Tetragonal Au2GaSb from first principles

The starting structure is a calculated one from the Alexandria database (agm002832295).

Structure relaxed by PBEsol in our DFT code. Relaxed separately: the machine-learned potential PET-OMat-S.

Computing times, on virtual CPUs of a shared AMD EPYC server
Method | k-points | One run
PBEsol (our DFT code) | 8×8×8 | 78 s on 1 CPU
rMS-RPBEl (VASP) | 8×8×8 | not given
r2SCAN (GPAW) | 8×8×8 | not given
HSE06 (our DFT code) | 8×8×8 | 3.7 min on 16 CPUs
HISS (our DFT code) | 8×8×8 | 3.5 min on 16 CPUs
PET-OMat-S | n/a | under 1 s on 1 CPU
One run is the wall time to compute the 8-atom cell from scratch, at fixed geometry with those k-points, plus any analysis of its bands, orbitals and charges, which differs between methods.

The density of states is a broadened average over interpolated bands, and can be 20% or more from the value at the Fermi level itself.

The crystal is tetragonal (I-42d). Its primitive cell in JSON:
{"lattice_angstrom": [[0.0, -4.5067, 0.0], [-4.5067, 0.0, 0.0], [2.2533, -2.2533, -8.3773]], "species": ["Ga", "Ga", "Sb", "Sb", "Au", "Au", "Au", "Au"], "fractional": [[0.75, 0.75, 0.5], [0.0, 0.0, 0.0], [0.25, 0.25, 0.5], [0.5, 0.5, 0.0], [0.0883, 0.375, 0.25], [0.875, 0.0883, 0.75], [0.6617, 0.875, 0.25], [0.375, 0.6617, 0.75]]}

Property | PBEsol | PET-OMat-S
Formation energy (eV/atom) | −0.035 | −0.066
Volume per atom (Å³) | 21.27 | 22.85
Density of states at E_F (states/eV per atom) | 0.40 | n/a
Highest phonon at Γ (cm⁻¹) | 218 | 210

It has no band gap in PBEsol. It has none in HSE06 or HISS either.

At 0 K, PBEsol finds it unstable against strain.